Crystal record: Sc2CrPd9 (P4/mmm)

This crystal was derived from Sc2CrPt9 (P4/mmm) by replacing Pt by Ni, then replacing Ni by Pd.

How was it computed?
The geometry is from PBEsol (VASP, 500 eV cutoff) under symmetry constraints. Single-point runs followed with r2SCAN (Quantum ESPRESSO) and mBEEF (VASP). Values from the machine-learned potential PET-OMat-S follow a separate relaxation.

Computing times, on virtual CPUs of a shared Intel Xeon server
Method | k-points | One run
PBEsol (VASP) | 9×9×3 | not given
r2SCAN (Quantum ESPRESSO) | 9×9×3 | 22 min on 16 CPUs
mBEEF (VASP) | 9×9×3 | not given
PET-OMat-S | n/a | under 1 s on 1 CPU
PBEsol+DMFT (w2dynamics) | 10×10×4 | not given
One run is the wall time to compute the 12-atom cell from scratch, at fixed geometry with those k-points, plus any analysis of its bands, orbitals and charges, which differs between methods. DMFT's k-points and times are for primitive cells, which can have fewer atoms, and one run covers its bands and all the iterations of its loop.

mBEEF is a meta-GGA that was fitted to molecules, solids and adsorption together. The density of states is a broadened average over interpolated bands, and can be 20% or more from the value at the Fermi level itself. The spins were started parallel, and another order may lie lower.

Where are the atoms?
data_Sc2CrPd9
_symmetry_space_group_name_H-M 'P4/mmm'
_symmetry_Int_Tables_number 123
_cell_length_a 3.902
_cell_length_b 3.902
_cell_length_c 11.758
_cell_angle_alpha 90
_cell_angle_beta 90
_cell_angle_gamma 90
loop_
_atom_site_label
_atom_site_fract_x
_atom_site_fract_y
_atom_site_fract_z
Sc1 0 0 0.3317
Cr1 0 0 0
Pd1 0.5 0.5 0
Pd2 0 0.5 0.5
Pd3 0.5 0.5 0.3298
Pd4 0 0.5 0.1593

What does the calculation predict?
Formation energy (eV/atom): PBEsol gives −0.579, PET-OMat-S gives −0.589
Spin moment per atom (μB): PBEsol gives 0.18, r2SCAN gives 0.26, mBEEF gives 0.23
Volume per atom (Å³): PBEsol gives 14.92, PET-OMat-S gives 15.66
Bulk modulus (GPa): PET-OMat-S gives 136
Density of states within 0.4 eV of E_F (states/eV per atom): PBEsol gives 0.84, r2SCAN gives 0.80, mBEEF gives 0.80

It has no band gap in PBEsol, and the states at the Fermi level are mainly Pd d and Cr d. Dynamical mean-field theory (PBEsol+DMFT in w2dynamics; U = 4.5 eV and J = 0.7 eV on Cr d; U = 5.1 eV and J = 0.7 eV on Pd d) describes the paramagnet at 600 K. Such results depend on U and J. The paramagnet is a metal whose carriers scatter off the localised d electrons of Cr, so no mass enhancement is given. It has unscreened d moments of up to 4.1 μB.

What is known of its stability?
At 0 K, PET-OMat-S finds no imaginary vibration in a supercell of 48 atoms.